PdAu6 (R-3m)

The starting structure is a calculated one from the Alexandria database (agm005546984).

Structure relaxed by r2SCAN in the program VASP. Relaxed separately: PBEsol (VASP), the machine-learned potential PET-OMAD-S and rMS-RPBEl (VASP).

Computing times, on virtual CPUs of a shared Intel Xeon server
Method | k-points | One run
r2SCAN (VASP) | 10×10×10 | not given
r2SCAN (GPAW) | 10×10×10 | 10 min on 8 CPUs
PBEsol (VASP) | 10×10×10 | not given
rSCAN (VASP) | 10×10×10 | not given
rMS-RPBEl (VASP) | 10×10×10 | not given
PET-OMAD-S | n/a | under 1 s on 1 CPU
PBEsol+DMFT (w2dynamics) | 8×8×8 | not given
One run is the wall time to compute the 7-atom cell from scratch, at fixed geometry with those k-points, plus any analysis of its bands, orbitals and charges, which differs between methods. DMFT's k-points and times are for primitive cells, which can have fewer atoms, and one run covers its bands and all the iterations of its loop.

A machine-learned potential finds that this structure, once disturbed, distorts and gains at least 19 meV per atom. rMS-RPBEl is a regularised meta-GGA “made simple”, meant for molecules on metals. The density of states is a broadened average over interpolated bands, and can be 20% or more from the value at the Fermi level itself.

data_PdAu6
_symmetry_space_group_name_H-M 'R-3m'
_symmetry_Int_Tables_number 166
_cell_length_a 4.602
_cell_length_b 4.602
_cell_length_c 19.762
_cell_angle_alpha 90
_cell_angle_beta 90
_cell_angle_gamma 120
loop_
_atom_site_label
_atom_site_fract_x
_atom_site_fract_y
_atom_site_fract_z
Pd1 0 0 0
Au1 0 0 0.1419
Au2 0 0 0.2858
Au3 0 0 0.427

Formation energy (eV/atom): r2SCAN gives −0.032, PBEsol gives −0.021, PET-OMAD-S gives −0.013, rMS-RPBEl gives −0.026
Volume per atom (Å³): r2SCAN gives 17.26, PBEsol gives 16.67, PET-OMAD-S gives 16.62, rMS-RPBEl gives 16.84
Density of states at E_F (states/eV per atom): r2SCAN gives 0.28, PBEsol gives 0.30, rMS-RPBEl gives 0.30

It has no band gap in r2SCAN, and the states at the Fermi level are mainly Au d and Pd d. Dynamical mean-field theory (PBEsol+DMFT in w2dynamics; U = 5.1 eV and J = 0.7 eV on Pd d) describes the paramagnet at 600 K. Such results depend on U and J. The paramagnet is a Fermi liquid. It has a mass enhancement of 1.0 and no large unscreened d moment.

At 0 K, PET-OMAD-S finds almost no stiffness against one strain.